Relaxed structures: Ga7Sb5As2

Hydrostatic pressure was applied to Ga7Sb5As2. The atoms and the lattice relaxed at each pressure.

Ga7Sb5As2 (R3m), at 1 GPa, relaxed in r2SCAN:
{"group": "R3m", "cell": {"a": 4.227, "c": 72.317}, "sites": [["As", "3a", 0, 0, 0.6053], ["As", "3a", 0, 0, 0.8947], ["Ga", "3a", 0, 0, 0.1452], ["Ga", "3a", 0, 0, 0.2818], ["Ga", "3a", 0, 0, 0.4294], ["Ga", "3a", 0, 0, 0.5714], ["Ga", "3a", 0, 0, 0.7135], ["Ga", "3a", 0, 0, 0.861], ["Ga", "3a", 0, 0, 0.9977], ["Sb", "3a", 0, 0, 0.0342], ["Sb", "3a", 0, 0, 0.1815], ["Sb", "3a", 0, 0, 0.3184], ["Sb", "3a", 0, 0, 0.4658], ["Sb", "3a", 0, 0, 0.7499]]}

Ga7Sb5As2 (R3m), at 1 GPa, relaxed in PBEsol:
{"group": "R3m", "cell": {"a": 4.213, "c": 72.094}, "sites": [["As", "3a", 0, 0, 0.6054], ["As", "3a", 0, 0, 0.8949], ["Ga", "3a", 0, 0, 0.1453], ["Ga", "3a", 0, 0, 0.2817], ["Ga", "3a", 0, 0, 0.4294], ["Ga", "3a", 0, 0, 0.5713], ["Ga", "3a", 0, 0, 0.7135], ["Ga", "3a", 0, 0, 0.861], ["Ga", "3a", 0, 0, 0.9977], ["Sb", "3a", 0, 0, 0.0341], ["Sb", "3a", 0, 0, 0.1816], ["Sb", "3a", 0, 0, 0.3184], ["Sb", "3a", 0, 0, 0.4658], ["Sb", "3a", 0, 0, 0.7499]]}

Ga7Sb5As2 (R3m), at 1 GPa, relaxed in HSE06:
{"group": "R3m", "cell": {"a": 4.229, "c": 72.476}, "sites": [["As", "3a", 0, 0, 0.1054], ["As", "3a", 0, 0, 0.3947], ["Ga", "3a", 0, 0, 0.0021], ["Ga", "3a", 0, 0, 0.1393], ["Ga", "3a", 0, 0, 0.2864], ["Ga", "3a", 0, 0, 0.4287], ["Ga", "3a", 0, 0, 0.5707], ["Ga", "3a", 0, 0, 0.7179], ["Ga", "3a", 0, 0, 0.855], ["Sb", "3a", 0, 0, 0.25], ["Sb", "3a", 0, 0, 0.5343], ["Sb", "3a", 0, 0, 0.6814], ["Sb", "3a", 0, 0, 0.8186], ["Sb", "3a", 0, 0, 0.9657]]}

Ga7Sb5As2 (R3m), at 1 GPa, relaxed in PBE0+SOC:
{"group": "R3m", "cell": {"a": 4.224, "c": 72.438}, "sites": [["As", "3a", 0, 0, 0.6053], ["As", "3a", 0, 0, 0.8946], ["Ga", "3a", 0, 0, 0.1451], ["Ga", "3a", 0, 0, 0.2821], ["Ga", "3a", 0, 0, 0.4293], ["Ga", "3a", 0, 0, 0.5713], ["Ga", "3a", 0, 0, 0.7136], ["Ga", "3a", 0, 0, 0.8608], ["Ga", "3a", 0, 0, 0.9979], ["Sb", "3a", 0, 0, 0.0343], ["Sb", "3a", 0, 0, 0.1814], ["Sb", "3a", 0, 0, 0.3186], ["Sb", "3a", 0, 0, 0.4657], ["Sb", "3a", 0, 0, 0.75]]}

Ga7Sb5As2 (R3m), at 2 GPa, relaxed in r2SCAN:
{"group": "R3m", "cell": {"a": 4.204, "c": 71.95}, "sites": [["As", "3a", 0, 0, 0.1052], ["As", "3a", 0, 0, 0.3946], ["Ga", "3a", 0, 0, 0.0023], ["Ga", "3a", 0, 0, 0.139], ["Ga", "3a", 0, 0, 0.2865], ["Ga", "3a", 0, 0, 0.4286], ["Ga", "3a", 0, 0, 0.5706], ["Ga", "3a", 0, 0, 0.7182], ["Ga", "3a", 0, 0, 0.8548], ["Sb", "3a", 0, 0, 0.2501], ["Sb", "3a", 0, 0, 0.5343], ["Sb", "3a", 0, 0, 0.6816], ["Sb", "3a", 0, 0, 0.8185], ["Sb", "3a", 0, 0, 0.9659]]}

Ga7Sb5As2 (R3m), at 2 GPa, relaxed in PBEsol:
{"group": "R3m", "cell": {"a": 4.191, "c": 71.717}, "sites": [["As", "3a", 0, 0, 0.1051], ["As", "3a", 0, 0, 0.3946], ["Ga", "3a", 0, 0, 0.0023], ["Ga", "3a", 0, 0, 0.1389], ["Ga", "3a", 0, 0, 0.2865], ["Ga", "3a", 0, 0, 0.4287], ["Ga", "3a", 0, 0, 0.5706], ["Ga", "3a", 0, 0, 0.7183], ["Ga", "3a", 0, 0, 0.8547], ["Sb", "3a", 0, 0, 0.2501], ["Sb", "3a", 0, 0, 0.5342], ["Sb", "3a", 0, 0, 0.6817], ["Sb", "3a", 0, 0, 0.8184], ["Sb", "3a", 0, 0, 0.9659]]}

Ga7Sb5As2 (R3m), at 2 GPa, relaxed in HSE06:
{"group": "R3m", "cell": {"a": 4.207, "c": 72.14}, "sites": [["As", "3a", 0, 0, 0.6053], ["As", "3a", 0, 0, 0.8946], ["Ga", "3a", 0, 0, 0.1451], ["Ga", "3a", 0, 0, 0.2821], ["Ga", "3a", 0, 0, 0.4294], ["Ga", "3a", 0, 0, 0.5713], ["Ga", "3a", 0, 0, 0.7136], ["Ga", "3a", 0, 0, 0.8608], ["Ga", "3a", 0, 0, 0.9979], ["Sb", "3a", 0, 0, 0.0343], ["Sb", "3a", 0, 0, 0.1814], ["Sb", "3a", 0, 0, 0.3186], ["Sb", "3a", 0, 0, 0.4657], ["Sb", "3a", 0, 0, 0.75]]}

Ga7Sb5As2 (R3m), at 2 GPa, relaxed in PBE0+SOC:
{"group": "R3m", "cell": {"a": 4.202, "c": 72.108}, "sites": [["As", "3a", 0, 0, 0.1054], ["As", "3a", 0, 0, 0.3947], ["Ga", "3a", 0, 0, 0.0021], ["Ga", "3a", 0, 0, 0.1392], ["Ga", "3a", 0, 0, 0.2864], ["Ga", "3a", 0, 0, 0.4287], ["Ga", "3a", 0, 0, 0.5706], ["Ga", "3a", 0, 0, 0.7179], ["Ga", "3a", 0, 0, 0.8549], ["Sb", "3a", 0, 0, 0.25], ["Sb", "3a", 0, 0, 0.5343], ["Sb", "3a", 0, 0, 0.6814], ["Sb", "3a", 0, 0, 0.8186], ["Sb", "3a", 0, 0, 0.9658]]}

Ga7Sb5As2 (R3m), at 4 GPa, relaxed in r2SCAN:
{"group": "R3m", "cell": {"a": 4.164, "c": 71.293}, "sites": [["As", "3a", 0, 0, 0.6054], ["As", "3a", 0, 0, 0.8949], ["Ga", "3a", 0, 0, 0.1453], ["Ga", "3a", 0, 0, 0.2818], ["Ga", "3a", 0, 0, 0.4294], ["Ga", "3a", 0, 0, 0.5714], ["Ga", "3a", 0, 0, 0.7135], ["Ga", "3a", 0, 0, 0.8611], ["Ga", "3a", 0, 0, 0.9977], ["Sb", "3a", 0, 0, 0.0341], ["Sb", "3a", 0, 0, 0.1816], ["Sb", "3a", 0, 0, 0.3183], ["Sb", "3a", 0, 0, 0.4657], ["Sb", "3a", 0, 0, 0.7499]]}

Ga7Sb5As2 (R3m), at 4 GPa, relaxed in PBEsol:
{"group": "R3m", "cell": {"a": 4.15, "c": 71.025}, "sites": [["As", "3a", 0, 0, 0.105], ["As", "3a", 0, 0, 0.3946], ["Ga", "3a", 0, 0, 0.0023], ["Ga", "3a", 0, 0, 0.1389], ["Ga", "3a", 0, 0, 0.2865], ["Ga", "3a", 0, 0, 0.4287], ["Ga", "3a", 0, 0, 0.5706], ["Ga", "3a", 0, 0, 0.7184], ["Ga", "3a", 0, 0, 0.8547], ["Sb", "3a", 0, 0, 0.2501], ["Sb", "3a", 0, 0, 0.5343], ["Sb", "3a", 0, 0, 0.6817], ["Sb", "3a", 0, 0, 0.8184], ["Sb", "3a", 0, 0, 0.966]]}

Ga7Sb5As2 (R3m), at 4 GPa, relaxed in HSE06:
{"group": "R3m", "cell": {"a": 4.167, "c": 71.502}, "sites": [["As", "3a", 0, 0, 0.1053], ["As", "3a", 0, 0, 0.3947], ["Ga", "3a", 0, 0, 0.0021], ["Ga", "3a", 0, 0, 0.1392], ["Ga", "3a", 0, 0, 0.2864], ["Ga", "3a", 0, 0, 0.4287], ["Ga", "3a", 0, 0, 0.5706], ["Ga", "3a", 0, 0, 0.718], ["Ga", "3a", 0, 0, 0.8549], ["Sb", "3a", 0, 0, 0.2501], ["Sb", "3a", 0, 0, 0.5343], ["Sb", "3a", 0, 0, 0.6815], ["Sb", "3a", 0, 0, 0.8186], ["Sb", "3a", 0, 0, 0.9658]]}

Ga7Sb5As2 (R3m), at 4 GPa, relaxed in PBE0+SOC:
{"group": "R3m", "cell": {"a": 4.162, "c": 71.476}, "sites": [["As", "3a", 0, 0, 0.1053], ["As", "3a", 0, 0, 0.3947], ["Ga", "3a", 0, 0, 0.0021], ["Ga", "3a", 0, 0, 0.1391], ["Ga", "3a", 0, 0, 0.2864], ["Ga", "3a", 0, 0, 0.4286], ["Ga", "3a", 0, 0, 0.5706], ["Ga", "3a", 0, 0, 0.718], ["Ga", "3a", 0, 0, 0.8549], ["Sb", "3a", 0, 0, 0.2501], ["Sb", "3a", 0, 0, 0.5343], ["Sb", "3a", 0, 0, 0.6815], ["Sb", "3a", 0, 0, 0.8186], ["Sb", "3a", 0, 0, 0.9658]]}
